Computed properties of Ge3TeS3Se2 (P3m1)

This crystal was modelled from Pt3TeS3Se2 (P3m1; itself made from PtSe2 by substitution) by replacing Pt by Ge.

How was it computed?
Structure relaxed by r2SCAN+D3(BJ) in the program VASP. Also run on that structure: the hybrid HSE06+D3(BJ) (VASP).

Computing times, on virtual CPUs of a shared AMD EPYC server
Method | k-points | One run
r2SCAN+D3(BJ) (VASP) | 10×10×2 | not given
r2SCAN+D3(BJ) (GPAW) | 10×10×2 | 6.1 min on 8 CPUs
MVS (VASP) | 10×10×2 | not given
HSE06+D3(BJ) (VASP) | 10×10×2 | not given
One run is the wall time to compute the 9-atom cell from scratch, at fixed geometry with those k-points, plus any analysis of its bands, orbitals and charges, which differs between methods. HSE06+D3(BJ) (VASP) takes its exact exchange from every second k-point along each axis.

The cell's proportions changed by 34% as it relaxed. The formation energy's elemental references include the S8 molecule. HSE06+D3(BJ) tends to make a metal's bands too wide and its moments too large, so a GGA is often nearer to measurement. The density of states is a broadened average over interpolated bands, and can be 20% or more from the value at the Fermi level itself.

Where are the atoms?
The crystal is trigonal (P3m1). Its primitive cell in POSCAR format:
Ge3TeS3Se2
1.0
3.5018 0 0
-1.7509 3.0327 0
0 0 18.5871
S Se Te Ge
3 2 1 3
Direct
0.6667 0.3333 0.2431
0.6667 0.3333 0.5985
0.6667 0.3333 0.9216
0.3333 0.6667 0.076
0.3333 0.6667 0.7531
0.3333 0.6667 0.4261
0 0 0.995
0 0 0.3142
0 0 0.6725

What does the calculation predict?
Property | Method and value
Formation energy (eV/atom) | r2SCAN+D3(BJ) gives −0.178
Volume per atom (Å³) | r2SCAN+D3(BJ) gives 21.93
Density of states at E_F (states/eV per atom) | r2SCAN+D3(BJ) gives 0.31, HSE06+D3(BJ) gives 0.24

It has no band gap in r2SCAN+D3(BJ), and the states at the Fermi level are mainly Te p, S p and Ge s. It has none in HSE06+D3(BJ) either.